Relaxed structures: TaPCl

Biaxial strain was applied to TaPCl in the (001) plane. Positive strain is tensile. Indices refer to the conventional cell of the ordered crystal (Cm). The atoms and the rest of the lattice relaxed, so that the only stress is the imposed one.

TaPCl (Cm), relaxed in rev-vdW-DF2 (VASP):
{"group": "Cm", "cell": {"a": 16.46, "b": 3.302, "c": 6.64, "beta": 109.03}, "sites": [["Cl", "2a", 0.1066, 0.5, 0.9386], ["Cl", "2a", 0.2576, 0, 0.2785], ["Cl", "2a", 0.3971, 0, 0.0635], ["P", "2a", 0.0473, 0, 0.4154], ["P", "2a", 0.2417, 0.5, 0.699], ["P", "2a", 0.452, 0.5, 0.5927], ["Ta", "2a", 0.0029, 0, 0.0048], ["Ta", "2a", 0.1396, 0.5, 0.3327], ["Ta", "2a", 0.3552, 0, 0.6748]]}

TaPCl (Cm), relaxed in vdW-DF-C09 (SIESTA):
{"group": "Cm", "cell": {"a": 16.502, "b": 3.268, "c": 6.573, "beta": 109.25}, "sites": [["Cl", "2a", 0.1022, 0.5, 0.9323], ["Cl", "2a", 0.2426, 0.5, 0.7249], ["Cl", "2a", 0.3941, 0, 0.0658], ["P", "2a", 0.0493, 0, 0.409], ["P", "2a", 0.2583, 0, 0.2964], ["P", "2a", 0.4515, 0.5, 0.5835], ["Ta", "2a", 0.1457, 0.5, 0.3253], ["Ta", "2a", 0.3593, 0, 0.6671], ["Ta", "2a", 0.4971, 0.5, 0.9955]]}

TaPCl (Cm), -2% biaxial strain in the (001) plane, relaxed in r2SCAN+D3(BJ) (VASP):
{"group": "Cm", "cell": {"a": 16.015, "b": 3.256, "c": 6.76, "beta": 108.15}, "sites": [["Cl", "2a", 0.1117, 0.5, 0.9462], ["Cl", "2a", 0.2609, 0, 0.2859], ["Cl", "2a", 0.393, 0, 0.0537], ["P", "2a", 0.0439, 0, 0.4092], ["P", "2a", 0.2376, 0.5, 0.6884], ["P", "2a", 0.4556, 0.5, 0.6035], ["Ta", "2a", 0.005, 0, 0.01], ["Ta", "2a", 0.1382, 0.5, 0.3274], ["Ta", "2a", 0.3542, 0, 0.6757]]}

TaPCl (Cm), -2% biaxial strain in the (001) plane, relaxed in rev-vdW-DF2 (VASP):
{"group": "Cm", "cell": {"a": 16.13, "b": 3.235, "c": 6.827, "beta": 108.69}, "sites": [["Cl", "2a", 0.1077, 0.5, 0.9456], ["Cl", "2a", 0.2377, 0.5, 0.711], ["Cl", "2a", 0.3878, 0, 0.052], ["P", "2a", 0.0443, 0, 0.3982], ["P", "2a", 0.2634, 0, 0.3086], ["P", "2a", 0.4571, 0.5, 0.5961], ["Ta", "2a", 0.1451, 0.5, 0.322], ["Ta", "2a", 0.3598, 0, 0.6699], ["Ta", "2a", 0.4972, 0.5, 0.9966]]}

TaPCl (Cm), -2% biaxial strain in the (001) plane, relaxed in vdW-DF-C09 (SIESTA):
{"group": "Cm", "cell": {"a": 16.17, "b": 3.202, "c": 6.769, "beta": 108.92}, "sites": [["Cl", "2a", 0.1071, 0.5, 0.9421], ["Cl", "2a", 0.2379, 0.5, 0.7138], ["Cl", "2a", 0.3884, 0, 0.0554], ["P", "2a", 0.0454, 0, 0.3994], ["P", "2a", 0.2634, 0, 0.3044], ["P", "2a", 0.4562, 0.5, 0.5963], ["Ta", "2a", 0.146, 0.5, 0.3223], ["Ta", "2a", 0.3585, 0, 0.6693], ["Ta", "2a", 0.4972, 0.5, 0.997]]}

TaPCl (Cm), -1% biaxial strain in the (001) plane, relaxed in r2SCAN+D3(BJ) (VASP):
{"group": "Cm", "cell": {"a": 16.179, "b": 3.289, "c": 6.665, "beta": 108.21}, "sites": [["Cl", "2a", 0.1045, 0.5, 0.9426], ["Cl", "2a", 0.2415, 0.5, 0.7197], ["Cl", "2a", 0.3911, 0, 0.0587], ["P", "2a", 0.0463, 0, 0.4003], ["P", "2a", 0.2599, 0, 0.3078], ["P", "2a", 0.4541, 0.5, 0.585], ["Ta", "2a", 0.1461, 0.5, 0.3268], ["Ta", "2a", 0.3623, 0, 0.6717], ["Ta", "2a", 0.4942, 0.5, 0.9874]]}

TaPCl (Cm), -1% biaxial strain in the (001) plane, relaxed in rev-vdW-DF2 (VASP):
{"group": "Cm", "cell": {"a": 16.294, "b": 3.268, "c": 6.72, "beta": 108.86}, "sites": [["Cl", "2a", 0.1051, 0.5, 0.9401], ["Cl", "2a", 0.2403, 0.5, 0.7168], ["Cl", "2a", 0.3909, 0, 0.0578], ["P", "2a", 0.0464, 0, 0.4033], ["P", "2a", 0.2607, 0, 0.3044], ["P", "2a", 0.4545, 0.5, 0.5895], ["Ta", "2a", 0.1449, 0.5, 0.3234], ["Ta", "2a", 0.3601, 0, 0.6689], ["Ta", "2a", 0.4971, 0.5, 0.9958]]}

TaPCl (Cm), -1% biaxial strain in the (001) plane, relaxed in vdW-DF-C09 (SIESTA):
{"group": "Cm", "cell": {"a": 16.335, "b": 3.235, "c": 6.658, "beta": 109.08}, "sites": [["Cl", "2a", 0.1085, 0.5, 0.9383], ["Cl", "2a", 0.2596, 0, 0.28], ["Cl", "2a", 0.3956, 0, 0.0637], ["P", "2a", 0.0465, 0, 0.411], ["P", "2a", 0.2393, 0.5, 0.7], ["P", "2a", 0.4524, 0.5, 0.5953], ["Ta", "2a", 0.0029, 0, 0.004], ["Ta", "2a", 0.1411, 0.5, 0.3313], ["Ta", "2a", 0.3542, 0, 0.6763]]}

TaPCl (Cm), +1% biaxial strain in the (001) plane, relaxed in r2SCAN+D3(BJ) (VASP):
{"group": "Cm", "cell": {"a": 16.507, "b": 3.356, "c": 6.536, "beta": 108.28}, "sites": [["Cl", "2a", 0.1049, 0.5, 0.936], ["Cl", "2a", 0.2548, 0, 0.2715], ["Cl", "2a", 0.3996, 0, 0.0605], ["P", "2a", 0.0485, 0, 0.4234], ["P", "2a", 0.2443, 0.5, 0.6971], ["P", "2a", 0.4511, 0.5, 0.5956], ["Ta", "2a", 0.0077, 0, 0.018], ["Ta", "2a", 0.1366, 0.5, 0.331], ["Ta", "2a", 0.3525, 0, 0.6668]]}

TaPCl (Cm), +1% biaxial strain in the (001) plane, relaxed in rev-vdW-DF2 (VASP):
{"group": "Cm", "cell": {"a": 16.624, "b": 3.335, "c": 6.579, "beta": 109.23}, "sites": [["Cl", "2a", 0.1011, 0.5, 0.9343], ["Cl", "2a", 0.2443, 0.5, 0.7252], ["Cl", "2a", 0.3955, 0, 0.0636], ["P", "2a", 0.0492, 0, 0.4103], ["P", "2a", 0.2561, 0, 0.2984], ["P", "2a", 0.4513, 0.5, 0.5808], ["Ta", "2a", 0.1447, 0.5, 0.3273], ["Ta", "2a", 0.3607, 0, 0.6652], ["Ta", "2a", 0.4971, 0.5, 0.9949]]}

TaPCl (Cm), +1% biaxial strain in the (001) plane, relaxed in vdW-DF-C09 (SIESTA):
{"group": "Cm", "cell": {"a": 16.665, "b": 3.3, "c": 6.513, "beta": 109.44}, "sites": [["Cl", "2a", 0.1038, 0.5, 0.9321], ["Cl", "2a", 0.2555, 0, 0.2712], ["Cl", "2a", 0.3996, 0, 0.0699], ["P", "2a", 0.0499, 0, 0.4204], ["P", "2a", 0.2438, 0.5, 0.7063], ["P", "2a", 0.4495, 0.5, 0.5878], ["Ta", "2a", 0.0029, 0, 0.0049], ["Ta", "2a", 0.1404, 0.5, 0.335], ["Ta", "2a", 0.3544, 0, 0.6725]]}

TaPCl (Cm), +2% biaxial strain in the (001) plane, relaxed in r2SCAN+D3(BJ) (VASP):
{"group": "Cm", "cell": {"a": 16.672, "b": 3.389, "c": 6.488, "beta": 108.22}, "sites": [["Cl", "2a", 0.0984, 0.5, 0.9398], ["Cl", "2a", 0.2468, 0.5, 0.7323], ["Cl", "2a", 0.3966, 0, 0.0652], ["P", "2a", 0.0501, 0, 0.4055], ["P", "2a", 0.2537, 0, 0.3017], ["P", "2a", 0.4507, 0.5, 0.5726], ["Ta", "2a", 0.1487, 0.5, 0.3375], ["Ta", "2a", 0.3642, 0, 0.6675], ["Ta", "2a", 0.4908, 0.5, 0.978]]}

TaPCl (Cm), +2% biaxial strain in the (001) plane, relaxed in rev-vdW-DF2 (VASP):
{"group": "Cm", "cell": {"a": 16.788, "b": 3.368, "c": 6.53, "beta": 109.45}, "sites": [["Cl", "2a", 0.0995, 0.5, 0.9328], ["Cl", "2a", 0.2461, 0.5, 0.7284], ["Cl", "2a", 0.3974, 0, 0.0647], ["P", "2a", 0.0502, 0, 0.4128], ["P", "2a", 0.254, 0, 0.2964], ["P", "2a", 0.4502, 0.5, 0.5778], ["Ta", "2a", 0.1446, 0.5, 0.3294], ["Ta", "2a", 0.361, 0, 0.663], ["Ta", "2a", 0.4971, 0.5, 0.9947]]}

TaPCl (Cm), +2% biaxial strain in the (001) plane, relaxed in vdW-DF-C09 (SIESTA):
{"group": "Cm", "cell": {"a": 16.83, "b": 3.333, "c": 6.466, "beta": 109.68}, "sites": [["Cl", "2a", 0.1019, 0.5, 0.9309], ["Cl", "2a", 0.2538, 0, 0.268], ["Cl", "2a", 0.4013, 0, 0.0714], ["P", "2a", 0.0511, 0, 0.4236], ["P", "2a", 0.2459, 0.5, 0.7083], ["P", "2a", 0.4485, 0.5, 0.5852], ["Ta", "2a", 0.0029, 0, 0.0051], ["Ta", "2a", 0.1401, 0.5, 0.3372], ["Ta", "2a", 0.3545, 0, 0.6704]]}

TaPCl (Cm), +2% biaxial strain in the (001) plane, other dimensions held, relaxed in r2SCAN+D3(BJ) (VASP):
{"group": "Cm", "cell": {"a": 16.67, "b": 3.389, "c": 6.604, "beta": 108.63}, "sites": [["Cl", "2a", 0.0994, 0.5, 0.9449], ["Cl", "2a", 0.246, 0.5, 0.728], ["Cl", "2a", 0.3958, 0, 0.06], ["P", "2a", 0.0491, 0, 0.4023], ["P", "2a", 0.2543, 0, 0.3058], ["P", "2a", 0.4515, 0.5, 0.5759], ["Ta", "2a", 0.1484, 0.5, 0.3374], ["Ta", "2a", 0.3648, 0, 0.6681], ["Ta", "2a", 0.4908, 0.5, 0.9775]]}

TaPCl (Cm), +2% biaxial strain in the (001) plane, other dimensions held, relaxed in rev-vdW-DF2 (VASP):
{"group": "Cm", "cell": {"a": 16.789, "b": 3.368, "c": 6.654, "beta": 109.38}, "sites": [["Cl", "2a", 0.1007, 0.5, 0.9384], ["Cl", "2a", 0.245, 0.5, 0.723], ["Cl", "2a", 0.3961, 0, 0.0589], ["P", "2a", 0.0489, 0, 0.4074], ["P", "2a", 0.2551, 0, 0.3024], ["P", "2a", 0.4514, 0.5, 0.5829], ["Ta", "2a", 0.1444, 0.5, 0.3283], ["Ta", "2a", 0.3615, 0, 0.6642], ["Ta", "2a", 0.497, 0.5, 0.9945]]}

TaPCl (Cm), +2% biaxial strain in the (001) plane, other dimensions held, relaxed in vdW-DF-C09 (SIESTA):
{"group": "Cm", "cell": {"a": 16.831, "b": 3.333, "c": 6.587, "beta": 109.6}, "sites": [["Cl", "2a", 0.1033, 0.5, 0.9364], ["Cl", "2a", 0.2548, 0, 0.2736], ["Cl", "2a", 0.4001, 0, 0.0659], ["P", "2a", 0.0498, 0, 0.4185], ["P", "2a", 0.2448, 0.5, 0.702], ["P", "2a", 0.4498, 0.5, 0.591], ["Ta", "2a", 0.0032, 0, 0.0056], ["Ta", "2a", 0.1395, 0.5, 0.3356], ["Ta", "2a", 0.3547, 0, 0.6714]]}
